Relaxed structures: Ba3SrTa2O9

Biaxial strain was applied to Ba3SrTa2O9 in the (11-20) plane. Positive strain is tensile. The atoms and the rest of the lattice relaxed, so that the only stress is the imposed one.

Ba3SrTa2O9 (P-3m1), -1.6% biaxial strain in the (11-20) plane, relaxed in PBEsol:
{"group": "C2/m", "cell": {"a": 10.071, "b": 5.981, "c": 7.499, "beta": 90.0}, "sites": [["Ba", "2a", 0, 0, 0], ["Ba", "4i", 0.1653, 0.5, 0.3108], ["O", "2b", 0, 0.5, 0], ["O", "4e", 0.25, 0.25, 0], ["O", "4i", 0.1722, 0, 0.2947], ["O", "8j", 0.0889, 0.2684, 0.6967], ["Sr", "2c", 0, 0, 0.5], ["Ta", "4i", 0.1672, 0.5, 0.8355]]}

Ba3SrTa2O9 (P-3m1), -0.8% biaxial strain in the (11-20) plane, relaxed in PBEsol:
{"group": "C2/m", "cell": {"a": 10.153, "b": 5.943, "c": 7.56, "beta": 90.0}, "sites": [["Ba", "2a", 0, 0, 0], ["Ba", "4i", 0.166, 0.5, 0.305], ["O", "2b", 0, 0.5, 0], ["O", "4e", 0.25, 0.25, 0], ["O", "4i", 0.1743, 0, 0.2963], ["O", "8j", 0.0882, 0.2659, 0.7001], ["Sr", "2c", 0, 0, 0.5], ["Ta", "4i", 0.1669, 0.5, 0.835]]}

Ba3SrTa2O9 (P-3m1), +0.8% biaxial strain in the (11-20) plane, relaxed in PBEsol:
{"group": "C2/m", "cell": {"a": 10.316, "b": 5.876, "c": 7.682, "beta": 90.0}, "sites": [["Ba", "2a", 0, 0, 0], ["Ba", "4i", 0.167, 0.5, 0.2939], ["O", "2b", 0, 0.5, 0], ["O", "4e", 0.25, 0.25, 0], ["O", "4i", 0.1769, 0, 0.2971], ["O", "8j", 0.0879, 0.2618, 0.7053], ["Sr", "2c", 0, 0, 0.5], ["Ta", "4i", 0.1666, 0.5, 0.8341]]}

Ba3SrTa2O9 (P-3m1), +1.6% biaxial strain in the (11-20) plane, relaxed in PBEsol:
{"group": "C2/m", "cell": {"a": 10.398, "b": 5.847, "c": 7.743, "beta": 90.0}, "sites": [["Ba", "2a", 0, 0, 0], ["Ba", "4i", 0.1675, 0.5, 0.2888], ["O", "2b", 0, 0.5, 0], ["O", "4e", 0.25, 0.25, 0], ["O", "4i", 0.1777, 0, 0.2965], ["O", "8j", 0.0882, 0.26, 0.7073], ["Sr", "2c", 0, 0, 0.5], ["Ta", "4i", 0.1667, 0.5, 0.8337]]}

Ba3SrTa2O9 (P-3m1), +1.6% biaxial strain in the (11-20) plane, other dimensions held, relaxed in PBEsol:
{"group": "C2/m", "cell": {"a": 10.398, "b": 5.909, "c": 7.743, "beta": 90.0}, "sites": [["Ba", "2a", 0, 0, 0], ["Ba", "4i", 0.1672, 0.5, 0.2873], ["O", "2b", 0, 0.5, 0], ["O", "4e", 0.25, 0.25, 0], ["O", "4i", 0.1772, 0, 0.2954], ["O", "8j", 0.0883, 0.2619, 0.7068], ["Sr", "2c", 0, 0, 0.5], ["Ta", "4i", 0.1667, 0.5, 0.8332]]}
